Ge4As2BrI (Cm)

The starting structure is that of Ge2SeTe (R-3m), with Te replaced by equal parts of As and Br and Se replaced by equal parts of As and I in one ordered arrangement.

Structure relaxed by PBEsol in the program GPAW. Relaxed separately: the machine-learned potential PET-MAD-S 1.6.

Computing times, on virtual CPUs of a shared server
Method | k-points | One run
PBEsol (GPAW) | 9×9×5 | 2.9 min on 4 CPUs
rSCAN (GPAW) | 9×9×5 | 4.4 min on 8 CPUs
PET-MAD-S 1.6 | n/a | under 1 s on 1 CPU
One run is the wall time to compute the 8-atom cell from scratch, at fixed geometry with those k-points, plus any analysis of its bands, orbitals and charges, which differs between methods.

A machine-learned potential finds that this structure, once disturbed, distorts and gains at least 5 meV per atom. The density of states is a broadened average over interpolated bands, and can be 20% or more from the value at the Fermi level itself. The orbitals' densities at the program's own Fermi level add up to more than the PBEsol density of states. Two such values in three are over 10% too low, and some by half. The formation energy's elemental references include the Br2 molecule and the I2 molecule.

data_Ge4As2BrI
_symmetry_space_group_name_H-M 'Cm'
_symmetry_Int_Tables_number 8
_cell_length_a 13.444
_cell_length_b 3.981
_cell_length_c 7.278
_cell_angle_alpha 90
_cell_angle_beta 102.58
_cell_angle_gamma 90
loop_
_atom_site_label
_atom_site_fract_x
_atom_site_fract_y
_atom_site_fract_z
Ge1 0.1086 0 0.4455
Ge2 0.3811 0 0.1247
Ge3 0.6398 0 0.8061
Ge4 0.8772 0 0.6292
As1 0.2566 0 0.7485
As2 0.4904 0 0.4997
Br1 0 0 0.0014
I1 0.7463 0 0.245

Formation energy (eV/atom): PBEsol gives −0.095, PET-MAD-S 1.6 gives 0.025
Volume per atom (Å³): PBEsol gives 23.76, PET-MAD-S 1.6 gives 24.99
Density of states at E_F (states/eV per atom): PBEsol gives 0.05

It has no band gap in PBEsol.

At 0 K, PET-MAD-S 1.6 finds it unstable, with imaginary vibration at the zone centre (down to 67i cm⁻¹).